Relaxed structures: NiSi

Biaxial strain was applied to NiSi in the (100) plane. Positive strain is tensile. The atoms and the rest of the lattice relaxed, so that the only stress is the imposed one.

NiSi (Pnma), relaxed in MS-PBEl (VASP):
{"group": "Pnma", "cell": {"a": 5.117, "b": 3.364, "c": 5.497}, "sites": [["Ni", "4c", 0.0111, 0.25, 0.8146], ["Si", "4c", 0.1785, 0.25, 0.4118]]}

NiSi (Pnma), relaxed in HSE03 (our DFT code):
{"group": "Pnma", "cell": {"a": 5.176, "b": 3.308, "c": 5.529}, "sites": [["Ni", "4c", 0.0075, 0.25, 0.8126], ["Si", "4c", 0.1803, 0.25, 0.4163]]}

NiSi (Pnma), -1% biaxial strain in the (100) plane, relaxed in r2SCAN (our DFT code):
{"group": "Pnma", "cell": {"a": 5.176, "b": 3.289, "c": 5.523}, "sites": [["Ni", "4c", 0.0076, 0.25, 0.8126], ["Si", "4c", 0.1785, 0.25, 0.4183]]}

NiSi (Pnma), -1% biaxial strain in the (100) plane, relaxed in PBEsol (our DFT code):
{"group": "Pnma", "cell": {"a": 5.17, "b": 3.296, "c": 5.478}, "sites": [["Ni", "4c", 0.0092, 0.25, 0.8142], ["Si", "4c", 0.1787, 0.25, 0.4156]]}

NiSi (Pnma), -1% biaxial strain in the (100) plane, relaxed in LDA (VASP):
{"group": "Pnma", "cell": {"a": 5.142, "b": 3.275, "c": 5.444}, "sites": [["Ni", "4c", 0.0092, 0.25, 0.8138], ["Si", "4c", 0.1799, 0.25, 0.4153]]}

NiSi (Pnma), -1% biaxial strain in the (100) plane, relaxed in MS-PBEl (VASP):
{"group": "Pnma", "cell": {"a": 5.16, "b": 3.33, "c": 5.443}, "sites": [["Ni", "4c", 0.0117, 0.25, 0.8154], ["Si", "4c", 0.1784, 0.25, 0.4123]]}

NiSi (Pnma), -1% biaxial strain in the (100) plane, relaxed in HSE06 (our DFT code):
{"group": "Pnma", "cell": {"a": 5.209, "b": 3.282, "c": 5.457}, "sites": [["Ni", "4c", 0.0078, 0.25, 0.8137], ["Si", "4c", 0.1802, 0.25, 0.4159]]}

NiSi (Pnma), +1% biaxial strain in the (100) plane, relaxed in r2SCAN (our DFT code):
{"group": "Pnma", "cell": {"a": 5.094, "b": 3.356, "c": 5.635}, "sites": [["Ni", "4c", 0.0072, 0.25, 0.81], ["Si", "4c", 0.1795, 0.25, 0.4175]]}

NiSi (Pnma), +1% biaxial strain in the (100) plane, relaxed in PBEsol (our DFT code):
{"group": "Pnma", "cell": {"a": 5.083, "b": 3.363, "c": 5.589}, "sites": [["Ni", "4c", 0.0087, 0.25, 0.8118], ["Si", "4c", 0.1795, 0.25, 0.4145]]}

NiSi (Pnma), +1% biaxial strain in the (100) plane, relaxed in LDA (VASP):
{"group": "Pnma", "cell": {"a": 5.056, "b": 3.341, "c": 5.554}, "sites": [["Ni", "4c", 0.0087, 0.25, 0.8113], ["Si", "4c", 0.1809, 0.25, 0.4143]]}

NiSi (Pnma), +1% biaxial strain in the (100) plane, relaxed in MS-PBEl (VASP):
{"group": "Pnma", "cell": {"a": 5.072, "b": 3.397, "c": 5.553}, "sites": [["Ni", "4c", 0.0101, 0.25, 0.8129], ["Si", "4c", 0.1792, 0.25, 0.4112]]}

NiSi (Pnma), +1% biaxial strain in the (100) plane, relaxed in HSE06 (our DFT code):
{"group": "Pnma", "cell": {"a": 5.107, "b": 3.348, "c": 5.567}, "sites": [["Ni", "4c", 0.0077, 0.25, 0.8116], ["Si", "4c", 0.1803, 0.25, 0.4147]]}

NiSi (Pnma), +2% biaxial strain in the (100) plane, relaxed in r2SCAN (our DFT code):
{"group": "Pnma", "cell": {"a": 5.051, "b": 3.389, "c": 5.691}, "sites": [["Ni", "4c", 0.0072, 0.25, 0.8083], ["Si", "4c", 0.1802, 0.25, 0.4171]]}

NiSi (Pnma), +2% biaxial strain in the (100) plane, relaxed in PBEsol (our DFT code):
{"group": "Pnma", "cell": {"a": 5.037, "b": 3.396, "c": 5.644}, "sites": [["Ni", "4c", 0.0086, 0.25, 0.8103], ["Si", "4c", 0.1801, 0.25, 0.414]]}

NiSi (Pnma), +2% biaxial strain in the (100) plane, relaxed in LDA (VASP):
{"group": "Pnma", "cell": {"a": 5.009, "b": 3.374, "c": 5.609}, "sites": [["Ni", "4c", 0.0086, 0.25, 0.8097], ["Si", "4c", 0.1816, 0.25, 0.4138]]}

NiSi (Pnma), +2% biaxial strain in the (100) plane, relaxed in MS-PBEl (VASP):
{"group": "Pnma", "cell": {"a": 5.029, "b": 3.431, "c": 5.608}, "sites": [["Ni", "4c", 0.0093, 0.25, 0.811], ["Si", "4c", 0.1799, 0.25, 0.4108]]}

NiSi (Pnma), +2% biaxial strain in the (100) plane, relaxed in HSE06 (our DFT code):
{"group": "Pnma", "cell": {"a": 5.05, "b": 3.381, "c": 5.622}, "sites": [["Ni", "4c", 0.0076, 0.25, 0.8102], ["Si", "4c", 0.1805, 0.25, 0.4142]]}

NiSi (Pnma), +2% biaxial strain in the (100) plane, relaxed in HSE03 (our DFT code):
{"group": "Pnma", "cell": {"a": 5.057, "b": 3.376, "c": 5.638}, "sites": [["Ni", "4c", 0.0075, 0.25, 0.81], ["Si", "4c", 0.1806, 0.25, 0.4148]]}

NiSi (Pnma), +2% biaxial strain in the (100) plane, other dimensions held, relaxed in r2SCAN (our DFT code):
{"group": "Pnma", "cell": {"a": 5.136, "b": 3.389, "c": 5.691}, "sites": [["Ni", "4c", 0.0061, 0.25, 0.8084], ["Si", "4c", 0.1808, 0.25, 0.418]]}

NiSi (Pnma), +2% biaxial strain in the (100) plane, other dimensions held, relaxed in PBEsol (our DFT code):
{"group": "Pnma", "cell": {"a": 5.127, "b": 3.396, "c": 5.644}, "sites": [["Ni", "4c", 0.0077, 0.25, 0.8103], ["Si", "4c", 0.1809, 0.25, 0.4149]]}

NiSi (Pnma), +2% biaxial strain in the (100) plane, other dimensions held, relaxed in LDA (VASP):
{"group": "Pnma", "cell": {"a": 5.099, "b": 3.374, "c": 5.609}, "sites": [["Ni", "4c", 0.0077, 0.25, 0.8098], ["Si", "4c", 0.1825, 0.25, 0.4147]]}

NiSi (Pnma), +2% biaxial strain in the (100) plane, other dimensions held, relaxed in MS-PBEl (VASP):
{"group": "Pnma", "cell": {"a": 5.117, "b": 3.431, "c": 5.608}, "sites": [["Ni", "4c", 0.0096, 0.25, 0.8108], ["Si", "4c", 0.181, 0.25, 0.4117]]}

NiSi (Pnma), +2% biaxial strain in the (100) plane, other dimensions held, relaxed in HSE06 (our DFT code):
{"group": "Pnma", "cell": {"a": 5.165, "b": 3.381, "c": 5.622}, "sites": [["Ni", "4c", 0.0064, 0.25, 0.8103], ["Si", "4c", 0.1817, 0.25, 0.4153]]}
